Relaxed structures: La2AlSi

In La2AlSi, every Al atom was replaced by Zn, Ge or In. Each began in the structure of La2AlSi, and the atoms and the lattice relaxed within its symmetry.

La2AlSi (Amm2), relaxed in BEEF-vdW (VASP):
{"group": "Amm2", "cell": {"a": 4.129, "b": 4.579, "c": 11.58}, "sites": [["Al", "2a", 0, 0, 0.2941], ["La", "2a", 0, 0, 0.0003], ["La", "2b", 0.5, 0, 0.7131], ["Si", "2b", 0.5, 0, 0.4268]]}

La2ZnSi (Amm2), relaxed in PBEsol (our DFT code):
{"group": "Amm2", "cell": {"a": 4.112, "b": 4.361, "c": 11.293}, "sites": [["La", "2a", 0, 0, 0.0023], ["La", "2b", 0.5, 0, 0.7109], ["Si", "2b", 0.5, 0, 0.4243], ["Zn", "2a", 0, 0, 0.2968]]}

La2ZnSi (Amm2), relaxed in BEEF-vdW (VASP):
{"group": "Amm2", "cell": {"a": 4.209, "b": 4.438, "c": 11.477}, "sites": [["La", "2a", 0, 0, 0.0006], ["La", "2b", 0.5, 0, 0.7121], ["Si", "2b", 0.5, 0, 0.4267], ["Zn", "2a", 0, 0, 0.2948]]}

La2GeSi (Amm2), relaxed in r2SCAN (our DFT code):
{"group": "Amm2", "cell": {"a": 4.056, "b": 4.622, "c": 11.309}, "sites": [["Ge", "2a", 0, 0, 0.2862], ["La", "2a", 0, 0, 0.9977], ["La", "2b", 0.5, 0, 0.7188], ["Si", "2b", 0.5, 0, 0.4316]]}

La2GeSi (Amm2), relaxed in PBEsol (our DFT code):
{"group": "Amm2", "cell": {"a": 4.0, "b": 4.53, "c": 11.193}, "sites": [["Ge", "2a", 0, 0, 0.2869], ["La", "2a", 0, 0, 0.9988], ["La", "2b", 0.5, 0, 0.7176], ["Si", "2b", 0.5, 0, 0.431]]}

La2GeSi (Amm2), relaxed in BEEF-vdW (VASP):
{"group": "Amm2", "cell": {"a": 4.065, "b": 4.614, "c": 11.314}, "sites": [["Ge", "2a", 0, 0, 0.2859], ["La", "2a", 0, 0, 0.9975], ["La", "2b", 0.5, 0, 0.7184], ["Si", "2b", 0.5, 0, 0.4325]]}

La2InSi (Amm2), relaxed in PBEsol (our DFT code):
{"group": "Amm2", "cell": {"a": 4.219, "b": 4.598, "c": 11.617}, "sites": [["In", "2a", 0, 0, 0.2883], ["La", "2a", 0, 0, 0.9984], ["La", "2b", 0.5, 0, 0.7114], ["Si", "2b", 0.5, 0, 0.4362]]}

La2InSi (Amm2), relaxed in BEEF-vdW (VASP):
{"group": "Amm2", "cell": {"a": 4.29, "b": 4.697, "c": 11.759}, "sites": [["In", "2a", 0, 0, 0.2871], ["La", "2a", 0, 0, 0.9967], ["La", "2b", 0.5, 0, 0.712], ["Si", "2b", 0.5, 0, 0.4384]]}

La2ZnSi (Amm2), held on the lattice of La2AlSi, relaxed in r2SCAN (our DFT code):
{"group": "Amm2", "cell": {"a": 4.137, "b": 4.607, "c": 11.606}, "sites": [["La", "2a", 0, 0, 0.9958], ["La", "2b", 0.5, 0, 0.7171], ["Si", "2b", 0.5, 0, 0.4251], ["Zn", "2a", 0, 0, 0.2964]]}

La2ZnSi (Amm2), held on the lattice of La2AlSi, relaxed in PBEsol (our DFT code):
{"group": "Amm2", "cell": {"a": 4.082, "b": 4.495, "c": 11.481}, "sites": [["La", "2a", 0, 0, 0.9992], ["La", "2b", 0.5, 0, 0.7137], ["Si", "2b", 0.5, 0, 0.4247], ["Zn", "2a", 0, 0, 0.2967]]}

La2ZnSi (Amm2), held on the lattice of La2AlSi, relaxed in BEEF-vdW (VASP):
{"group": "Amm2", "cell": {"a": 4.128, "b": 4.578, "c": 11.581}, "sites": [["La", "2a", 0, 0, 0.9981], ["La", "2b", 0.5, 0, 0.7136], ["Si", "2b", 0.5, 0, 0.4277], ["Zn", "2a", 0, 0, 0.295]]}
